Relaxed structures: ScHfPt6

One point defect at a time was put into ScHfPt6: Sc vacancy; Hf vacancy; H interstitial. The perfect cell has 32 atoms. Its lattice was held, and the atoms relaxed.

ScHfPt6 (P4/mmm), relaxed in PBEsol:
{"group": "P4/mmm", "cell": {"a": 3.97, "c": 7.93}, "sites": [["Hf", "1b", 0, 0, 0.5], ["Pt", "1c", 0.5, 0.5, 0], ["Pt", "1d", 0.5, 0.5, 0.5], ["Pt", "4i", 0, 0.5, 0.2504], ["Sc", "1a", 0, 0, 0]]}

A neutral Sc vacancy in ScHfPt6 (P4/mmm), 32-atom cell, relaxed in PBEsol:
{"group": "I4/mmm", "cell": {"a": 7.941, "c": 15.86}, "sites": [["Hf", "4d", 0, 0.5, 0.25], ["Hf", "4e", 0, 0, 0.2492], ["Pt", "8f", 0.25, 0.25, 0.25], ["Pt", "8h", 0.2474, 0.2474, 0], ["Pt", "16n", 0, 0.2476, 0.1238], ["Pt", "16n", 0, 0.2503, 0.3752], ["Sc", "2b", 0, 0, 0.5], ["Sc", "4c", 0, 0.5, 0]]}

A neutral Hf vacancy in ScHfPt6 (P4/mmm), 32-atom cell, relaxed in PBEsol:
{"group": "I4/mmm", "cell": {"a": 7.941, "c": 15.86}, "sites": [["Hf", "2b", 0, 0, 0.5], ["Hf", "4c", 0, 0.5, 0], ["Pt", "8f", 0.25, 0.25, 0.25], ["Pt", "8h", 0.2472, 0.2472, 0], ["Pt", "16n", 0, 0.2475, 0.1236], ["Pt", "16n", 0, 0.2503, 0.3755], ["Sc", "4d", 0, 0.5, 0.25], ["Sc", "4e", 0, 0, 0.249]]}

A neutral H interstitial in ScHfPt6 (P4/mmm), 32-atom cell, relaxed in PBEsol:
33
Lattice="0 7.941 0 -7.941 0 0 3.9705 3.9705 7.9302" pbc="T T T"
Pt -1.903 6.038 0.018
Sc -7.862 0.079 0.064
Sc -3.915 0.081 0.06
Pt -5.888 2.053 0.066
Pt -1.92 2.052 0.064
Sc -7.86 4.026 0.06
Sc -3.917 4.024 0.056
Pt -5.889 6.021 0.064
H -2.141 5.8 1.774
Pt 0.072 2.049 2.054
Pt -3.91 2.051 2.054
Pt -5.89 4.031 2.054
Pt -1.908 3.995 2.068
Pt -3.946 6.033 2.068
Pt 0.092 6.025 2.059
Pt -5.892 8.013 2.054
Pt -1.916 8.033 2.059
Pt -1.92 2.05 4.038
Pt -5.89 2.051 4.035
Hf -3.914 4.027 4.047
Hf 0.077 4.032 4.044
Pt -5.891 6.021 4.038
Hf -3.909 8.018 4.044
Hf 0.07 8.011 4.038
Pt -1.917 6.024 4.058
Pt -1.918 4.035 6.012
Pt 2.052 4.042 6.009
Pt -3.906 6.023 6.012
Pt 0.068 6.023 6.013
Pt -1.918 8.009 6.013
Pt 2.051 8.004 6.011
Pt -3.899 9.993 6.009
Pt 0.063 9.992 6.011
